Relaxed structures: PtCu

In PtCu, one Pt atom in 16 was replaced by Li or Ge. All runs used one cell of 32 atoms, in which the atoms and the lattice relaxed.

PtCu (R-3m), relaxed in HISS:
{"group": "R-3m", "cell": {"a": 2.712, "c": 12.84}, "sites": [["Cu", "3b", 0, 0, 0.5], ["Pt", "3a", 0, 0, 0]]}

Li substituting for Pt in PtCu (R-3m), 1 in 16, relaxed in r2SCAN:
{"group": "R-3m", "cell": {"a": 10.862, "c": 12.689}, "sites": [["Cu", "3b", 0, 0, 0.5], ["Cu", "9d", 0, 0.5, 0.5], ["Cu", "18g", 0, 0.2512, 0.5], ["Cu", "18h", 0.0822, 0.1643, 0.1661], ["Li", "3a", 0, 0, 0], ["Pt", "9e", 0, 0.5, 0], ["Pt", "18f", 0, 0.2467, 0], ["Pt", "18h", 0.084, 0.168, 0.6667]]}

Li substituting for Pt in PtCu (R-3m), 1 in 16, relaxed in PBEsol:
{"group": "R-3m", "cell": {"a": 10.786, "c": 12.667}, "sites": [["Cu", "3b", 0, 0, 0.5], ["Cu", "9d", 0, 0.5, 0.5], ["Cu", "18g", 0, 0.251, 0.5], ["Cu", "18h", 0.0823, 0.1645, 0.1659], ["Li", "3a", 0, 0, 0], ["Pt", "9e", 0, 0.5, 0], ["Pt", "18f", 0, 0.2471, 0], ["Pt", "18h", 0.084, 0.1679, 0.6668]]}

Li substituting for Pt in PtCu (R-3m), 1 in 16, relaxed in HSE06:
{"group": "R-3m", "cell": {"a": 10.838, "c": 12.873}, "sites": [["Cu", "3b", 0, 0, 0.5], ["Cu", "9d", 0, 0.5, 0.5], ["Cu", "18g", 0, 0.2507, 0.5], ["Cu", "18h", 0.0828, 0.1655, 0.1661], ["Li", "3a", 0, 0, 0], ["Pt", "9e", 0, 0.5, 0], ["Pt", "18f", 0, 0.2476, 0], ["Pt", "18h", 0.0842, 0.1684, 0.6671]]}

Ge substituting for Pt in PtCu (R-3m), 1 in 16, relaxed in r2SCAN:
{"group": "R-3m", "cell": {"a": 10.891, "c": 12.71}, "sites": [["Cu", "3b", 0, 0, 0.5], ["Cu", "9d", 0, 0.5, 0.5], ["Cu", "18g", 0, 0.2509, 0.5], ["Cu", "18h", 0.0819, 0.1638, 0.1672], ["Ge", "3a", 0, 0, 0], ["Pt", "9e", 0, 0.5, 0], ["Pt", "18f", 0, 0.248, 0], ["Pt", "18h", 0.0836, 0.1672, 0.6658]]}

Ge substituting for Pt in PtCu (R-3m), 1 in 16, relaxed in PBEsol:
{"group": "R-3m", "cell": {"a": 10.817, "c": 12.686}, "sites": [["Cu", "3b", 0, 0, 0.5], ["Cu", "9d", 0, 0.5, 0.5], ["Cu", "18g", 0, 0.2507, 0.5], ["Cu", "18h", 0.0821, 0.1643, 0.1672], ["Ge", "3a", 0, 0, 0], ["Pt", "9e", 0, 0.5, 0], ["Pt", "18f", 0, 0.2483, 0], ["Pt", "18h", 0.0836, 0.1672, 0.666]]}

Ge substituting for Pt in PtCu (R-3m), 1 in 16, relaxed in HISS:
{"group": "R-3m", "cell": {"a": 10.779, "c": 13.011}, "sites": [["Cu", "3b", 0, 0, 0.5], ["Cu", "9d", 0, 0.5, 0.5], ["Cu", "18g", 0, 0.2497, 0.5], ["Cu", "18h", 0.0826, 0.1652, 0.1675], ["Ge", "3a", 0, 0, 0], ["Pt", "9e", 0, 0.5, 0], ["Pt", "18f", 0, 0.2491, 0], ["Pt", "18h", 0.0835, 0.167, 0.6663]]}

Ge substituting for Pt in PtCu (R-3m), 1 in 16, relaxed in HSE06:
{"group": "R-3m", "cell": {"a": 10.836, "c": 12.96}, "sites": [["Cu", "3b", 0, 0, 0.5], ["Cu", "9d", 0, 0.5, 0.5], ["Cu", "18g", 0, 0.2501, 0.5], ["Cu", "18h", 0.0826, 0.1651, 0.1677], ["Ge", "3a", 0, 0, 0], ["Pt", "9e", 0, 0.5, 0], ["Pt", "18f", 0, 0.2485, 0], ["Pt", "18h", 0.0836, 0.1671, 0.6661]]}
